CdCu7O8 (P3m1)

CdCu7O8 was built from CdZn7O8 (P3m1; itself made from ZnO by substitution) by replacing Zn by Cu.

VASP relaxed the cell in r2SCAN, with PBE PAW potentials (O, Cu, Cd), a 520 eV cutoff, Gaussian smearing of 0.1 eV. A copy was also relaxed with PBEsol (VASP) and the machine-learned potential MACE-MPA-0.

Computing times, on virtual CPUs of a shared Intel Xeon server
Method | k-points | One run
r2SCAN (VASP) | 10×10×2 | not given
r2SCAN (GPAW) | 10×10×2 | 50 min on 8 CPUs
PBEsol (VASP) | 10×10×2 | not given
MACE-MPA-0 | n/a | under 1 s on 1 CPU
One run is the wall time to compute the 16-atom cell from scratch, at fixed geometry with those k-points, plus any analysis of its bands, orbitals and charges, which differs between methods.

The density of states is a broadened average over interpolated bands, and can be 20% or more from the value at the Fermi level itself.

The crystal is trigonal (P3m1). Its primitive cell in POSCAR format:
CdCu7O8
1.0
3.1631 0 0
-1.5816 2.7393 0
0 0 21.6635
O Cu Cd
8 7 1
Direct
0 0 0.2157
0.6667 0.3333 0.0946
0 0 0.4572
0.6667 0.3333 0.3363
0 0 0.7322
0.6667 0.3333 0.578
0 0 0.9735
0.6667 0.3333 0.8534
0 0 0.1269
0.6667 0.3333 0.006
0 0 0.3689
0.6667 0.3333 0.2476
0.6667 0.3333 0.4902
0 0 0.8849
0.6667 0.3333 0.7641
0 0 0.6313

At 0 K, MACE-MPA-0 finds no imaginary vibration in a supercell of 64 atoms.

Method | Formation energy (eV/atom) | Volume per atom (Å³) | Bulk modulus (GPa) | Density of states within 0.4 eV of E_F (states/eV per atom)
r2SCAN | −0.592 | 11.73 | n/a | 1.04
PBEsol | −0.509 | 11.60 | n/a | 1.03
MACE-MPA-0 | n/a | 12.14 | 120 | n/a

It has no band gap in r2SCAN, and the states at the Fermi level are mainly Cu d and O p. In GPAW, r2SCAN gives a formation energy of −0.524 eV/atom. MS2 in the program VASP has no result, as it failed a test of convergence.